Monoclinic MgCdSeS from first principles

This crystal was modelled from MgCdSeTe (Cc) by replacing Te by S.

How was it computed?
The geometry is from r2SCAN (our DFT code, 500 eV cutoff) under symmetry constraints. Single-point runs followed with the hybrid HSE06 (VASP). Values from PBEsol (our DFT code) follow a separate relaxation.

Computing times, on virtual CPUs of a shared AMD EPYC server
Method | k-points | One run
r2SCAN (our DFT code) | 4×4×4 | 66 s on 1 CPU
PBEsol (our DFT code) | 4×4×4 | 36 s on 1 CPU
r2SCAN+D4 (our DFT code) | 4×4×4 | 30 s on 1 CPU
TASK (VASP) | 4×4×4 | not given
HSE06 (VASP) | 2×2×2 | not given
LC-ωPBE (VASP) | 2×2×2 | not given
One run is the wall time to compute the 8-atom cell from scratch, at fixed geometry with those k-points, plus any analysis of its bands, orbitals and charges, which differs between methods.

The formation energy's elemental references include the S8 molecule.

Where are the atoms?
The crystal is monoclinic (Cc). Its primitive cell in extended XYZ format, in Å:
8
Lattice="4.1714 -4.1711 -0.0126 4.1714 4.1711 -0.0126 -4.1778 0 5.914" pbc="T T T"
Mg 0.165 -3.055 5.9
Mg 2.254 3.055 2.943
Se 0.159 3.185 4.424
Se 2.248 -3.185 1.467
Cd 2.126 -0.989 2.942
Cd 0.037 0.989 5.899
S 2.135 1.1 1.468
S 0.046 -1.1 4.425

Mg has 2 S at 2.45 and 2 Se at 2.57 Å; Cd has 2 S at 2.56 and 2 Se at 2.65 Å.

What does the calculation predict?
Property | r2SCAN | HSE06 | PBEsol
Band gap (eV) | 2.35 | 2.83 | 1.72
Formation energy (eV/atom) | −1.177 | n/a | −0.958
Volume per atom (Å³) | 25.67 | n/a | 25.26
Mean static permittivity | 7.9 | n/a | 8.4
Bulk modulus (GPa) | n/a | n/a | 54
Harmonic-mean electron mass (m_e) | 0.206 | n/a | 0.169

In r2SCAN the gap is direct; the valence edge is mainly Se p and S p; the conduction edge is mainly Cd s and Mg s. LC-ωPBE typically makes a semiconductor's gap 4.5 eV too wide. The hybrid LC-ωPBE in the program VASP disagrees on the band gap, giving 7.59 eV. TASK in the program VASP disagrees on the band gap, giving 3.56 eV.

What is known of its stability?
At 0 K, r2SCAN finds no imaginary vibration at the zone centre.